ZrPdIn (P63/mmc)

ZrPdIn was derived from ZrAuIn (P63mc) by replacing Au by Pd.

r2SCAN: meta-GGA DFT (our DFT code), gave the structure
HSE06: hybrid DFT (our DFT code), relaxed for itself
PBEsol: plane-wave DFT (our DFT code), relaxed for itself
RPA@r2SCAN: random-phase approximation (VASP), at the r2SCAN geometry

Computing times, on virtual CPUs of a shared AMD EPYC server
Method | k-points | One run
r2SCAN (our DFT code) | 10×10×6 | 45 s on 1 CPU
PBEsol (our DFT code) | 10×10×6 | 27 s on 1 CPU
r2SCAN+SOC (our DFT code) | 10×10×6 | 50 s on 2 CPUs
HSE06 (our DFT code) | 8×8×5 | 50 s on 4 CPUs
HSE12s (our DFT code) | 8×8×5 | 64 s on 4 CPUs
RPA@r2SCAN (VASP) | n/a | not given
One run is the wall time to compute the 6-atom cell from scratch, at fixed geometry with those k-points, plus any analysis of its bands, orbitals and charges, which differs between methods. The RPA's time for a cell covers about twenty starts of its program, on the primitive cell and several k-meshes, which count as one run.

The RPA's numerical error is about 5 meV per atom in a crystal with a clear gap and 15 in one without, or at times three times that, so it doesn't resolve smaller differences. HSE06 tends to make a metal's bands too wide and its moments too large, so a GGA is often nearer to measurement. The density of states is a broadened average over interpolated bands, and can be 20% or more from the value at the Fermi level itself.

Property | Method and value
Formation energy (eV/atom) | r2SCAN gives −0.652, HSE06 gives −0.715, PBEsol gives −0.635, RPA@r2SCAN gives −0.652
Volume per atom (Å³) | r2SCAN gives 18.98, HSE06 gives 18.89, PBEsol gives 18.46
Bulk modulus (GPa) | HSE06 gives 125, PBEsol gives 133
Density of states at E_F (states/eV per atom) | r2SCAN gives 0.49, HSE06 gives 0.46, PBEsol gives 0.52
Shear modulus (GPa) | HSE06 gives 41, PBEsol gives 49
Debye temperature from elasticity (K) | HSE06 gives 265, PBEsol gives 289
Highest phonon at Γ (cm⁻¹) | r2SCAN gives 237, HSE06 gives 245, PBEsol gives 237

It has no band gap in r2SCAN, and the states at the Fermi level are mainly Zr d and In p. It has none in HSE06 or HSE12s either.

At 0 K, r2SCAN finds no imaginary vibration at the zone centre.

Hexagonal, P63/mmc (No. 194), with a = 4.753 Å, c = 5.820 Å
Zr 2a (0, 0, 0)
In 2c (1/3, 2/3, 1/4)
Pd 2d (2/3, 1/3, 1/4)